Relaxed structures: MoAl5

In MoAl5, one Mo atom in 6 was replaced by Si, Sr or Y. All runs used one cell of 36 atoms, in which the atoms and the lattice relaxed.

MoAl5 (C2/c), relaxed in r2SCAN+D3(BJ):
{"group": "C2/c", "cell": {"a": 8.441, "b": 4.871, "c": 9.146, "beta": 107.89}, "sites": [["Al", "4e", 0, 0.093, 0.25], ["Al", "8f", 0.081, 0.25, 0.9935], ["Al", "8f", 0.1714, 0.421, 0.75], ["Mo", "4d", 0.25, 0.25, 0.5]]}

MoAl5 (C2/c), relaxed in HSE12:
{"group": "C2/c", "cell": {"a": 8.506, "b": 4.909, "c": 9.137, "beta": 108.05}, "sites": [["Al", "4e", 0, 0.0974, 0.25], ["Al", "8f", 0.0803, 0.25, 0.9914], ["Al", "8f", 0.1736, 0.4234, 0.75], ["Mo", "4d", 0.25, 0.25, 0.5]]}

Si substituting for Mo in MoAl5 (C2/c), 1 in 6, relaxed in r2SCAN:
{"group": "P-1", "cell": {"a": 8.478, "b": 8.481, "c": 9.263, "alpha": 98.83, "beta": 98.78, "gamma": 119.97}, "sites": [["Al", "2i", 0.0031, 0.8423, 0.507], ["Al", "2i", 0.1346, 0.86, 0.2519], ["Al", "2i", 0.1361, 0.5215, 0.25], ["Al", "2i", 0.1423, 0.1996, 0.251], ["Al", "2i", 0.1648, 0.9979, 0.9958], ["Al", "2i", 0.1666, 0.6673, 0.0019], ["Al", "2i", 0.1868, 0.4681, 0.7491], ["Al", "2i", 0.1977, 0.8023, 0.7501], ["Al", "2i", 0.2006, 0.1472, 0.7544], ["Al", "2i", 0.3367, 0.8368, 0.4932], ["Al", "2i", 0.3408, 0.5018, 0.5063], ["Al", "2i", 0.4686, 0.5313, 0.247], ["Al", "2i", 0.4743, 0.1914, 0.2523], ["Al", "2i", 0.4773, 0.8619, 0.2464], ["Al", "2i", 0.497, 0.6644, 0.9917], ["Mo", "1d", 0.5, 0, 0], ["Mo", "2i", 0.1662, 0.3342, 0.9998], ["Mo", "2i", 0.3339, 0.1681, 0.5025], ["Si", "1g", 0, 0.5, 0.5]]}

Si substituting for Mo in MoAl5 (C2/c), 1 in 6, relaxed in PBEsol:
{"group": "P-1", "cell": {"a": 8.501, "b": 8.505, "c": 9.249, "alpha": 72.11, "beta": 81.19, "gamma": 60.02}, "sites": [["Al", "2i", 0.0529, 0.6485, 0.2452], ["Al", "2i", 0.0571, 0.2996, 0.2511], ["Al", "2i", 0.0641, 0.968, 0.2465], ["Al", "2i", 0.1601, 0.3432, 0.4925], ["Al", "2i", 0.1602, 0.9982, 0.5069], ["Al", "2i", 0.1668, 0.4978, 0.0045], ["Al", "2i", 0.1675, 0.8357, 0.991], ["Al", "2i", 0.2736, 0.3603, 0.7478], ["Al", "2i", 0.2814, 0.0323, 0.7493], ["Al", "2i", 0.2837, 0.6903, 0.7476], ["Al", "2i", 0.3839, 0.6376, 0.246], ["Al", "2i", 0.3848, 0.9791, 0.2499], ["Al", "2i", 0.3959, 0.3024, 0.2497], ["Al", "2i", 0.4992, 0.1675, 0.9977], ["Al", "2i", 0.4999, 0.3372, 0.5073], ["Mo", "1e", 0.5, 0.5, 0], ["Mo", "2i", 0.1658, 0.6681, 0.4976], ["Mo", "2i", 0.1681, 0.1659, 0.9998], ["Si", "1f", 0.5, 0, 0.5]]}

Si substituting for Mo in MoAl5 (C2/c), 1 in 6, relaxed in r2SCAN+D3(BJ):
{"group": "P-1", "cell": {"a": 8.425, "b": 8.428, "c": 9.222, "alpha": 98.81, "beta": 98.77, "gamma": 119.97}, "sites": [["Al", "2i", 0.0032, 0.8417, 0.5068], ["Al", "2i", 0.135, 0.8599, 0.2518], ["Al", "2i", 0.1362, 0.5219, 0.2501], ["Al", "2i", 0.1418, 0.1992, 0.2509], ["Al", "2i", 0.1649, 0.998, 0.9959], ["Al", "2i", 0.1665, 0.6672, 0.0018], ["Al", "2i", 0.1871, 0.4682, 0.7489], ["Al", "2i", 0.1974, 0.8023, 0.7499], ["Al", "2i", 0.2001, 0.1465, 0.7541], ["Al", "2i", 0.3364, 0.8364, 0.4934], ["Al", "2i", 0.3401, 0.5017, 0.506], ["Al", "2i", 0.4689, 0.5308, 0.2472], ["Al", "2i", 0.4743, 0.1918, 0.2522], ["Al", "2i", 0.4767, 0.8616, 0.2466], ["Al", "2i", 0.497, 0.6644, 0.9919], ["Mo", "1d", 0.5, 0, 0], ["Mo", "2i", 0.1662, 0.3342, 0.9998], ["Mo", "2i", 0.3338, 0.1681, 0.5024], ["Si", "1g", 0, 0.5, 0.5]]}

Si substituting for Mo in MoAl5 (C2/c), 1 in 6, relaxed in HSE06:
{"group": "P-1", "cell": {"a": 8.518, "b": 8.522, "c": 9.237, "alpha": 72.04, "beta": 81.17, "gamma": 60.02}, "sites": [["Al", "2i", 0.0526, 0.6499, 0.2447], ["Al", "2i", 0.0575, 0.2988, 0.2516], ["Al", "2i", 0.0654, 0.9672, 0.2462], ["Al", "2i", 0.1595, 0.3444, 0.4915], ["Al", "2i", 0.1595, 0.9979, 0.5078], ["Al", "2i", 0.1668, 0.4973, 0.0053], ["Al", "2i", 0.1677, 0.8358, 0.9899], ["Al", "2i", 0.2733, 0.3599, 0.7473], ["Al", "2i", 0.2818, 0.0331, 0.749], ["Al", "2i", 0.2845, 0.6901, 0.7469], ["Al", "2i", 0.383, 0.6375, 0.2456], ["Al", "2i", 0.3841, 0.9801, 0.25], ["Al", "2i", 0.3969, 0.3018, 0.25], ["Al", "2i", 0.499, 0.1675, 0.9976], ["Al", "2i", 0.5, 0.6625, 0.4915], ["Mo", "1e", 0.5, 0.5, 0], ["Mo", "2i", 0.1656, 0.6682, 0.4976], ["Mo", "2i", 0.1684, 0.1659, 0.9998], ["Si", "1f", 0.5, 0, 0.5]]}

Si substituting for Mo in MoAl5 (C2/c), 1 in 6, relaxed in HSE12:
{"group": "P-1", "cell": {"a": 8.503, "b": 8.506, "c": 9.223, "alpha": 98.91, "beta": 98.83, "gamma": 119.98}, "sites": [["Al", "2i", 0.004, 0.8445, 0.5086], ["Al", "2i", 0.1333, 0.8598, 0.2528], ["Al", "2i", 0.1358, 0.5198, 0.2501], ["Al", "2i", 0.1436, 0.2012, 0.2518], ["Al", "2i", 0.164, 0.9972, 0.9946], ["Al", "2i", 0.1664, 0.6674, 0.0024], ["Al", "2i", 0.1849, 0.4668, 0.749], ["Al", "2i", 0.1988, 0.8017, 0.7499], ["Al", "2i", 0.2026, 0.15, 0.7553], ["Al", "2i", 0.3376, 0.8375, 0.4913], ["Al", "2i", 0.3426, 0.5021, 0.508], ["Al", "2i", 0.4674, 0.5328, 0.2462], ["Al", "2i", 0.4748, 0.1903, 0.2532], ["Al", "2i", 0.4795, 0.8624, 0.2456], ["Al", "2i", 0.4964, 0.6642, 0.9897], ["Mo", "1d", 0.5, 0, 0], ["Mo", "2i", 0.1656, 0.334, 0.9998], ["Mo", "2i", 0.3337, 0.1682, 0.5024], ["Si", "1g", 0, 0.5, 0.5]]}

Sr substituting for Mo in MoAl5 (C2/c), 1 in 6, relaxed in r2SCAN:
{"group": "P-1", "cell": {"a": 8.616, "b": 8.629, "c": 9.338, "alpha": 98.93, "beta": 98.79, "gamma": 119.95}, "sites": [["Al", "2i", 0.0048, 0.8525, 0.5096], ["Al", "2i", 0.1306, 0.8556, 0.2549], ["Al", "2i", 0.1419, 0.525, 0.2385], ["Al", "2i", 0.1421, 0.2063, 0.2547], ["Al", "2i", 0.1625, 0.9998, 0.9993], ["Al", "2i", 0.1677, 0.6725, 0.0024], ["Al", "2i", 0.1965, 0.4696, 0.7613], ["Al", "2i", 0.2031, 0.1486, 0.7564], ["Al", "2i", 0.2044, 0.8166, 0.7611], ["Al", "2i", 0.3449, 0.8453, 0.4912], ["Al", "2i", 0.351, 0.5021, 0.51], ["Al", "2i", 0.469, 0.5342, 0.2438], ["Al", "2i", 0.4776, 0.8602, 0.2436], ["Al", "2i", 0.4817, 0.193, 0.2554], ["Al", "2i", 0.4982, 0.3316, 0.009], ["Mo", "1d", 0.5, 0, 0], ["Mo", "2i", 0.1672, 0.3306, 0.9999], ["Mo", "2i", 0.3343, 0.1682, 0.5018], ["Sr", "1g", 0, 0.5, 0.5]]}

Sr substituting for Mo in MoAl5 (C2/c), 1 in 6, relaxed in PBEsol:
{"group": "P-1", "cell": {"a": 8.626, "b": 8.636, "c": 9.32, "alpha": 98.94, "beta": 98.82, "gamma": 119.95}, "sites": [["Al", "2i", 0.0048, 0.8519, 0.5099], ["Al", "2i", 0.1302, 0.8567, 0.2548], ["Al", "2i", 0.1411, 0.5238, 0.2389], ["Al", "2i", 0.1435, 0.2066, 0.2546], ["Al", "2i", 0.162, 0.9994, 0.9984], ["Al", "2i", 0.1679, 0.6728, 0.0034], ["Al", "2i", 0.1954, 0.4694, 0.761], ["Al", "2i", 0.2037, 0.1496, 0.7563], ["Al", "2i", 0.2045, 0.8153, 0.7607], ["Al", "2i", 0.3443, 0.8445, 0.4909], ["Al", "2i", 0.3506, 0.5023, 0.5104], ["Al", "2i", 0.4684, 0.5348, 0.2438], ["Al", "2i", 0.4788, 0.8607, 0.2436], ["Al", "2i", 0.4802, 0.1914, 0.2552], ["Al", "2i", 0.4982, 0.3317, 0.0097], ["Mo", "1d", 0.5, 0, 0], ["Mo", "2i", 0.1671, 0.3305, 0.9999], ["Mo", "2i", 0.3342, 0.1681, 0.5015], ["Sr", "1g", 0, 0.5, 0.5]]}

Sr substituting for Mo in MoAl5 (C2/c), 1 in 6, relaxed in r2SCAN+D3(BJ):
{"group": "P-1", "cell": {"a": 8.562, "b": 8.573, "c": 9.296, "alpha": 98.91, "beta": 98.78, "gamma": 119.94}, "sites": [["Al", "2i", 0.0047, 0.8519, 0.5094], ["Al", "2i", 0.1311, 0.8555, 0.2548], ["Al", "2i", 0.1415, 0.2055, 0.2544], ["Al", "2i", 0.142, 0.5252, 0.2391], ["Al", "2i", 0.1628, 0.9997, 0.9995], ["Al", "2i", 0.1675, 0.6718, 0.0024], ["Al", "2i", 0.1965, 0.4698, 0.7607], ["Al", "2i", 0.2026, 0.1478, 0.7563], ["Al", "2i", 0.2039, 0.8157, 0.7609], ["Al", "2i", 0.3447, 0.8449, 0.4915], ["Al", "2i", 0.3504, 0.502, 0.5095], ["Al", "2i", 0.4693, 0.5337, 0.2441], ["Al", "2i", 0.4772, 0.8603, 0.2439], ["Al", "2i", 0.4815, 0.1936, 0.2553], ["Al", "2i", 0.4985, 0.3319, 0.0088], ["Mo", "1d", 0.5, 0, 0], ["Mo", "2i", 0.1673, 0.3309, 0.9998], ["Mo", "2i", 0.3343, 0.1682, 0.5019], ["Sr", "1g", 0, 0.5, 0.5]]}

Sr substituting for Mo in MoAl5 (C2/c), 1 in 6, relaxed in HSE06:
{"group": "P-1", "cell": {"a": 8.652, "b": 8.662, "c": 9.308, "alpha": 99.0, "beta": 98.85, "gamma": 119.95}, "sites": [["Al", "2i", 0.0056, 0.8532, 0.5114], ["Al", "2i", 0.1291, 0.8561, 0.2556], ["Al", "2i", 0.1413, 0.5232, 0.2388], ["Al", "2i", 0.1443, 0.2084, 0.2557], ["Al", "2i", 0.161, 0.9988, 0.9974], ["Al", "2i", 0.1677, 0.6735, 0.0035], ["Al", "2i", 0.1944, 0.4689, 0.7612], ["Al", "2i", 0.205, 0.151, 0.7567], ["Al", "2i", 0.2055, 0.8152, 0.7606], ["Al", "2i", 0.3444, 0.8448, 0.4895], ["Al", "2i", 0.3515, 0.5023, 0.5118], ["Al", "2i", 0.4683, 0.5361, 0.2433], ["Al", "2i", 0.4795, 0.8604, 0.2429], ["Al", "2i", 0.4813, 0.191, 0.2564], ["Al", "2i", 0.498, 0.3313, 0.0113], ["Mo", "1d", 0.5, 0, 0], ["Mo", "2i", 0.1669, 0.3298, 0.9999], ["Mo", "2i", 0.3345, 0.1682, 0.5016], ["Sr", "1g", 0, 0.5, 0.5]]}

Sr substituting for Mo in MoAl5 (C2/c), 1 in 6, relaxed in HSE12:
{"group": "P-1", "cell": {"a": 8.636, "b": 8.646, "c": 9.291, "alpha": 99.0, "beta": 98.85, "gamma": 119.95}, "sites": [["Al", "2i", 0.0057, 0.8533, 0.5116], ["Al", "2i", 0.1292, 0.8558, 0.2558], ["Al", "2i", 0.1413, 0.523, 0.239], ["Al", "2i", 0.1441, 0.2084, 0.2559], ["Al", "2i", 0.161, 0.9986, 0.9972], ["Al", "2i", 0.1676, 0.6734, 0.0035], ["Al", "2i", 0.1941, 0.4687, 0.7609], ["Al", "2i", 0.205, 0.1509, 0.7567], ["Al", "2i", 0.2056, 0.8149, 0.7605], ["Al", "2i", 0.3444, 0.8447, 0.4893], ["Al", "2i", 0.3514, 0.5022, 0.5119], ["Al", "2i", 0.4684, 0.5361, 0.2434], ["Al", "2i", 0.4794, 0.8603, 0.243], ["Al", "2i", 0.4816, 0.1913, 0.2567], ["Al", "2i", 0.4982, 0.3314, 0.0116], ["Mo", "1d", 0.5, 0, 0], ["Mo", "2i", 0.167, 0.3299, 0.9999], ["Mo", "2i", 0.3346, 0.1681, 0.5017], ["Sr", "1g", 0, 0.5, 0.5]]}

Y substituting for Mo in MoAl5 (C2/c), 1 in 6, relaxed in r2SCAN:
{"group": "P-1", "cell": {"a": 8.592, "b": 8.593, "c": 9.289, "alpha": 81.16, "beta": 72.06, "gamma": 60.02}, "sites": [["Al", "2i", 0.0014, 0.3361, 0.9966], ["Al", "2i", 0.1391, 0.8832, 0.2453], ["Al", "2i", 0.1423, 0.225, 0.2538], ["Al", "2i", 0.147, 0.5542, 0.2448], ["Al", "2i", 0.1526, 0.343, 0.5092], ["Al", "2i", 0.1599, 0.9991, 0.4914], ["Al", "2i", 0.1869, 0.1103, 0.7579], ["Al", "2i", 0.192, 0.786, 0.746], ["Al", "2i", 0.2031, 0.4392, 0.7467], ["Al", "2i", 0.3284, 0.0032, 0.0048], ["Al", "2i", 0.3331, 0.6667, 0.9905], ["Al", "2i", 0.467, 0.5636, 0.2454], ["Al", "2i", 0.4688, 0.2255, 0.2423], ["Al", "2i", 0.4762, 0.8828, 0.2424], ["Al", "2i", 0.498, 0.6559, 0.5091], ["Mo", "1a", 0, 0, 0], ["Mo", "2i", 0.1675, 0.6659, 0.4989], ["Mo", "2i", 0.3324, 0.3344, 0.0001], ["Y", "1f", 0.5, 0, 0.5]]}

Y substituting for Mo in MoAl5 (C2/c), 1 in 6, relaxed in PBEsol:
{"group": "P-1", "cell": {"a": 8.603, "b": 8.604, "c": 9.272, "alpha": 81.13, "beta": 72.01, "gamma": 60.02}, "sites": [["Al", "2i", 0.0018, 0.3361, 0.9957], ["Al", "2i", 0.1387, 0.8826, 0.2454], ["Al", "2i", 0.1413, 0.2266, 0.2536], ["Al", "2i", 0.148, 0.5538, 0.2449], ["Al", "2i", 0.153, 0.3427, 0.5095], ["Al", "2i", 0.1604, 0.9992, 0.4911], ["Al", "2i", 0.1879, 0.109, 0.7576], ["Al", "2i", 0.1902, 0.7863, 0.7464], ["Al", "2i", 0.2034, 0.4405, 0.7469], ["Al", "2i", 0.3281, 0.0033, 0.0057], ["Al", "2i", 0.3332, 0.6668, 0.9899], ["Al", "2i", 0.4664, 0.5646, 0.2453], ["Al", "2i", 0.4684, 0.2247, 0.2425], ["Al", "2i", 0.4774, 0.8823, 0.2427], ["Al", "2i", 0.4976, 0.6565, 0.5096], ["Mo", "1a", 0, 0, 0], ["Mo", "2i", 0.1674, 0.6659, 0.4991], ["Mo", "2i", 0.3323, 0.3344, 0], ["Y", "1f", 0.5, 0, 0.5]]}

Y substituting for Mo in MoAl5 (C2/c), 1 in 6, relaxed in r2SCAN+D3(BJ):
{"group": "P-1", "cell": {"a": 8.539, "b": 8.54, "c": 9.247, "alpha": 81.17, "beta": 72.08, "gamma": 60.02}, "sites": [["Al", "2i", 0.0014, 0.3359, 0.9968], ["Al", "2i", 0.1394, 0.8836, 0.2454], ["Al", "2i", 0.1425, 0.2244, 0.2537], ["Al", "2i", 0.1463, 0.5544, 0.245], ["Al", "2i", 0.153, 0.3427, 0.5089], ["Al", "2i", 0.16, 0.9991, 0.4917], ["Al", "2i", 0.187, 0.1106, 0.7577], ["Al", "2i", 0.1925, 0.7856, 0.7461], ["Al", "2i", 0.2026, 0.4392, 0.7468], ["Al", "2i", 0.3288, 0.003, 0.0046], ["Al", "2i", 0.3332, 0.6667, 0.9907], ["Al", "2i", 0.4675, 0.5628, 0.2455], ["Al", "2i", 0.4689, 0.2256, 0.2427], ["Al", "2i", 0.4758, 0.883, 0.2427], ["Al", "2i", 0.498, 0.6563, 0.5087], ["Mo", "1a", 0, 0, 0], ["Mo", "2i", 0.1675, 0.6659, 0.4988], ["Mo", "2i", 0.3325, 0.3343, 0.0001], ["Y", "1f", 0.5, 0, 0.5]]}

Y substituting for Mo in MoAl5 (C2/c), 1 in 6, relaxed in HSE06:
{"group": "P-1", "cell": {"a": 8.622, "b": 8.624, "c": 9.263, "alpha": 81.1, "beta": 71.94, "gamma": 60.03}, "sites": [["Al", "2i", 0.0024, 0.3364, 0.9945], ["Al", "2i", 0.1389, 0.882, 0.2449], ["Al", "2i", 0.1417, 0.2267, 0.2542], ["Al", "2i", 0.1487, 0.5537, 0.2444], ["Al", "2i", 0.1521, 0.3429, 0.5107], ["Al", "2i", 0.1606, 0.9989, 0.4898], ["Al", "2i", 0.1877, 0.1083, 0.7577], ["Al", "2i", 0.1902, 0.7871, 0.7457], ["Al", "2i", 0.2043, 0.4398, 0.7463], ["Al", "2i", 0.3277, 0.0038, 0.0062], ["Al", "2i", 0.3331, 0.6669, 0.9885], ["Al", "2i", 0.4657, 0.5655, 0.2448], ["Al", "2i", 0.4677, 0.2245, 0.2423], ["Al", "2i", 0.4782, 0.8816, 0.2425], ["Al", "2i", 0.4976, 0.6559, 0.5108], ["Mo", "1a", 0, 0, 0], ["Mo", "2i", 0.1674, 0.6659, 0.4991], ["Mo", "2i", 0.3321, 0.3343, 0], ["Y", "1f", 0.5, 0, 0.5]]}

Y substituting for Mo in MoAl5 (C2/c), 1 in 6, relaxed in HSE12:
{"group": "P-1", "cell": {"a": 8.608, "b": 8.609, "c": 9.248, "alpha": 81.09, "beta": 71.93, "gamma": 60.03}, "sites": [["Al", "2i", 0.0026, 0.3363, 0.9943], ["Al", "2i", 0.139, 0.8821, 0.2448], ["Al", "2i", 0.1419, 0.2264, 0.2543], ["Al", "2i", 0.1486, 0.5538, 0.2444], ["Al", "2i", 0.152, 0.3429, 0.5109], ["Al", "2i", 0.1607, 0.9988, 0.4896], ["Al", "2i", 0.1878, 0.1081, 0.7577], ["Al", "2i", 0.1906, 0.7871, 0.7455], ["Al", "2i", 0.2043, 0.4396, 0.7461], ["Al", "2i", 0.3278, 0.0037, 0.0062], ["Al", "2i", 0.3332, 0.6669, 0.9882], ["Al", "2i", 0.4657, 0.5654, 0.2448], ["Al", "2i", 0.4675, 0.2245, 0.2424], ["Al", "2i", 0.4783, 0.8815, 0.2426], ["Al", "2i", 0.4977, 0.6558, 0.5109], ["Mo", "1a", 0, 0, 0], ["Mo", "2i", 0.1674, 0.666, 0.4991], ["Mo", "2i", 0.3321, 0.3343, 0], ["Y", "1f", 0.5, 0, 0.5]]}
